Relaxed structures: Ga

Films of Ga with (100) faces were cut to different thicknesses. Each has the bulk's composition, and bare surfaces. The in-plane lattice was held at the bulk's, and all atoms relaxed.

The (100) surface of Ga (Cmce), 4.5 Å film, relaxed in PBEsol (GPAW):
8
Lattice="4.4764 0 0 0 7.6322 0 0 0 15.2735" pbc="T T F"
Ga 1.975 1.232 6.479
Ga 4.214 2.584 6.479
Ga 0.263 5.048 6.479
Ga 2.501 6.4 6.479
Ga 0.263 1.232 8.795
Ga 2.501 2.584 8.795
Ga 1.975 5.048 8.795
Ga 4.214 6.4 8.795

The (100) surface of Ga (Cmce), 6.8 Å film, relaxed in PBEsol (GPAW):
12
Lattice="4.4764 0 0 0 7.6322 0 0 0 17.547" pbc="T T F"
Ga 2.461 1.264 6.567
Ga 0.223 2.552 6.567
Ga 4.253 5.08 6.567
Ga 2.015 6.368 6.567
Ga 0.94 0.861 8.773
Ga 3.178 2.956 8.773
Ga 1.299 4.677 8.773
Ga 3.537 6.772 8.773
Ga 2.461 1.264 10.98
Ga 0.223 2.552 10.98
Ga 4.253 5.08 10.98
Ga 2.015 6.368 10.98

The (100) surface of Ga (Cmce), 9.1 Å film, relaxed in PBEsol (GPAW):
16
Lattice="4.4764 0 0 0 7.6322 0 0 0 19.8204" pbc="T T F"
Ga 2.018 1.264 6.506
Ga 4.256 2.552 6.506
Ga 0.221 5.08 6.506
Ga 2.459 6.368 6.506
Ga 0.435 1.161 8.775
Ga 2.673 2.655 8.775
Ga 1.803 4.977 8.775
Ga 4.041 6.471 8.775
Ga 1.803 1.161 11.045
Ga 4.041 2.655 11.045
Ga 0.435 4.977 11.045
Ga 2.673 6.471 11.045
Ga 0.221 1.264 13.315
Ga 2.459 2.552 13.315
Ga 2.018 5.08 13.315
Ga 4.256 6.368 13.315
